Relaxed structures: Hg4TiGeSe8

One point defect at a time was put into Hg4TiGeSe8: Se vacancy (site 3 of 4); Hg vacancy (site 2 of 3). The perfect cell has 28 atoms. Its lattice was held, and the atoms relaxed.

Hg4TiGeSe8 (C2), relaxed in LDA (SIESTA):
{"group": "C2", "cell": {"a": 7.9, "b": 10.88, "c": 7.955, "beta": 90.17}, "sites": [["Ge", "2a", 0, 0.0003, 0], ["Hg", "2a", 0, 0.4857, 0], ["Hg", "2b", 0, 0.0166, 0.5], ["Hg", "4c", 0.2411, 0.2573, 0.7461], ["Se", "4c", 0.0278, 0.6291, 0.7332], ["Se", "4c", 0.0532, 0.1436, 0.2261], ["Se", "4c", 0.2256, 0.856, 0.9534], ["Se", "4c", 0.2402, 0.3648, 0.4547], ["Ti", "2b", 0, 0.4956, 0.5]]}

A neutral Se vacancy (site 3 of 4) in Hg4TiGeSe8 (C2), 28-atom cell, relaxed in r2SCAN (VASP):
27
Lattice="0 -5.7896 5.7872 -5.7714 -8.692 -2.9012 5.7714 -8.692 -2.9012" pbc="T T T"
Se -1.618 -12.875 -4.181
Hg 0.097 -14.549 -2.795
Hg 3.038 -11.501 -2.797
Ti -2.989 -11.632 -2.712
Se -4.391 -7.273 -1.719
Se -1.43 -10.38 -1.449
Se -1.722 -15.98 -1.277
Se 4.557 -9.836 -1.329
Se -1.384 -4.671 -1.35
Se 1.363 -18.871 -1.157
Se 1.462 -7.231 -1.179
Se 1.465 -13.001 -1.139
Hg -3.406 -13.909 -0.881
Hg -5.266 -11.899 -0.275
Ti 2.942 -14.521 0.021
Ge 2.929 -8.692 0.023
Hg -2.932 -8.693 0.061
Se 1.403 -10.19 1.09
Se 1.455 -15.985 1.252
Se 4.49 -13.286 1.366
Se -1.544 -12.733 1.385
Se -1.345 -7.027 1.459
Se -4.405 -16.011 1.879
Hg -0.037 -14.349 2.788
Hg 2.913 -11.656 2.754
Ge -2.874 -11.569 2.937
Hg 0.098 -8.786 2.947

A neutral Se vacancy (site 3 of 4) in Hg4TiGeSe8 (C2), 28-atom cell, relaxed in PBEsol (Quantum ESPRESSO):
27
Lattice="0 -5.6944 5.6949 -5.659 -8.5532 -2.8591 5.659 -8.5532 -2.8591" pbc="T T T"
Se -1.635 -12.666 -4.084
Hg 3.001 -11.334 -2.799
Hg 0.096 -14.308 -2.733
Ti -3.013 -11.444 -2.621
Se -4.361 -7.195 -1.716
Se -1.396 -10.234 -1.41
Se 4.543 -9.674 -1.386
Se -1.286 -4.633 -1.316
Se -1.64 -15.761 -1.208
Se 1.271 -18.542 -1.12
Se 1.41 -12.721 -1.104
Se 1.391 -7.085 -1.149
Hg -3.271 -13.712 -0.67
Hg -5.163 -11.714 -0.338
Ti 2.869 -14.285 0.008
Ge 2.888 -8.562 0.008
Hg -2.912 -8.565 0.068
Se 1.325 -10.057 1.04
Se 1.381 -15.806 1.168
Se -1.448 -12.501 1.305
Se 4.428 -13.086 1.353
Se -1.308 -6.877 1.38
Se -4.276 -15.635 1.796
Hg -0.004 -14.16 2.732
Hg 2.836 -11.471 2.695
Ge -2.828 -11.384 2.879
Hg 0.11 -8.594 2.899

A neutral Se vacancy (site 3 of 4) in Hg4TiGeSe8 (C2), 28-atom cell, relaxed in LDA (SIESTA):
27
Lattice="0 -5.5946 5.5778 -5.4398 -8.4307 -2.8276 5.4398 -8.4307 -2.8276" pbc="T T T"
Se -1.703 -12.599 -3.784
Hg 2.901 -11.158 -2.867
Hg 0.165 -14.256 -2.551
Ti -2.956 -11.113 -2.499
Se -4.271 -7.118 -1.732
Se 4.453 -9.542 -1.49
Se -1.242 -9.962 -1.396
Se 1.081 -18.223 -1.191
Se -1.164 -4.64 -1.231
Se -1.558 -15.67 -1.099
Se 1.35 -12.475 -1.1
Se 1.268 -6.922 -1.106
Hg -3.155 -13.574 -0.855
Hg -4.974 -11.625 -0.463
Ti 2.745 -14.097 -0.01
Ge 2.765 -8.493 -0.036
Hg -2.805 -8.387 0.077
Se 1.212 -15.652 1.038
Se 1.16 -9.978 0.997
Se -1.366 -12.218 1.09
Se 4.307 -12.891 1.319
Se -1.167 -6.762 1.373
Se -4.036 -15.185 1.651
Hg 0.05 -13.836 2.535
Hg 2.735 -11.272 2.629
Ge -2.744 -11.173 2.751
Hg 0.225 -8.476 2.957

A neutral Hg vacancy (site 2 of 3) in Hg4TiGeSe8 (C2), 28-atom cell, relaxed in r2SCAN (VASP):
27
Lattice="0 -5.7896 5.7872 -5.7714 -8.692 -2.9012 5.7714 -8.692 -2.9012" pbc="T T T"
Se -1.522 -12.671 -3.9
Hg 2.982 -11.677 -2.933
Ti -3.135 -11.325 -2.887
Hg 0.108 -20.172 -2.716
Hg 0.934 -15.317 -2.614
Se -3.936 -7.801 -1.937
Se 4.395 -9.892 -1.494
Se -1.323 -4.765 -1.454
Se -1.32 -16.372 -1.432
Se -2.231 -9.408 -1.444
Se 1.29 -13.078 -1.291
Se 1.422 -7.117 -0.992
Se 1.225 -18.994 -0.677
Hg -2.814 -14.477 -0.25
Ge 2.923 -8.719 -0.048
Ti 2.769 -14.445 0.107
Se 1.462 -10.233 1.081
Se -1.351 -12.629 1.173
Se 1.267 -4.25 1.219
Se 1.283 -15.985 1.307
Se -1.794 -7.016 1.45
Se 4.222 -13.207 1.563
Hg -0.239 -8.797 2.546
Hg 0.215 -14.136 2.821
Ge -2.771 -11.653 2.797
Hg 2.99 -11.332 3.077
Se 1.267 -7.26 4.249

A neutral Hg vacancy (site 2 of 3) in Hg4TiGeSe8 (C2), 28-atom cell, relaxed in PBEsol (Quantum ESPRESSO):
27
Lattice="0 -5.6944 5.6949 -5.659 -8.5532 -2.8591 5.659 -8.5532 -2.8591" pbc="T T T"
Se -1.481 -12.484 -3.89
Hg 2.922 -11.477 -2.879
Ti -3.063 -11.159 -2.836
Hg 0.122 -19.829 -2.736
Hg 1.018 -15.114 -2.499
Se -3.89 -7.701 -1.913
Se 4.356 -9.685 -1.539
Se -2.139 -9.262 -1.401
Se -1.267 -4.707 -1.376
Se -1.236 -16.155 -1.345
Se 1.212 -12.801 -1.248
Se 1.341 -6.958 -0.972
Se 1.152 -18.628 -0.684
Hg -2.706 -14.245 -0.233
Ge 2.876 -8.559 -0.048
Ti 2.684 -14.19 0.102
Se 1.38 -10.09 1.028
Se -1.278 -12.386 1.107
Se 1.214 -15.776 1.247
Se 1.226 -4.253 1.165
Se -1.771 -6.883 1.382
Se 4.195 -13.019 1.543
Hg -0.243 -8.645 2.555
Ge -2.731 -11.446 2.74
Hg 0.161 -13.96 2.785
Hg 2.88 -11.191 2.989
Se 1.222 -7.09 4.207

A neutral Hg vacancy (site 2 of 3) in Hg4TiGeSe8 (C2), 28-atom cell, relaxed in LDA (SIESTA):
27
Lattice="0 -5.5946 5.5778 -5.4398 -8.4307 -2.8276 5.4398 -8.4307 -2.8276" pbc="T T T"
Se -1.193 -12.559 -3.579
Hg 2.82 -11.259 -3.007
Hg 0.073 -19.501 -2.791
Ti -2.858 -11.148 -2.74
Hg 1.073 -14.933 -2.36
Se -3.882 -7.652 -1.883
Se 4.24 -9.505 -1.662
Se -1.153 -16.006 -1.301
Se -2.056 -9.204 -1.278
Se -1.203 -4.724 -1.341
Se 1.237 -12.512 -1.201
Se 1.243 -6.76 -1.044
Se 1.092 -18.196 -0.815
Hg -2.571 -14.005 -0.402
Ge 2.73 -8.411 -0.135
Ti 2.623 -13.922 0.135
Se -1.185 -12.207 0.97
Se 1.225 -9.921 0.992
Se 1.06 -15.537 1.125
Se 1.033 -4.281 1.089
Se -1.628 -6.627 1.255
Se 4.087 -12.734 1.594
Ge -2.706 -11.312 2.603
Hg -0.428 -8.468 2.555
Hg 0.034 -13.821 2.767
Hg 2.811 -10.735 2.921
Se 1.32 -7.11 4.098
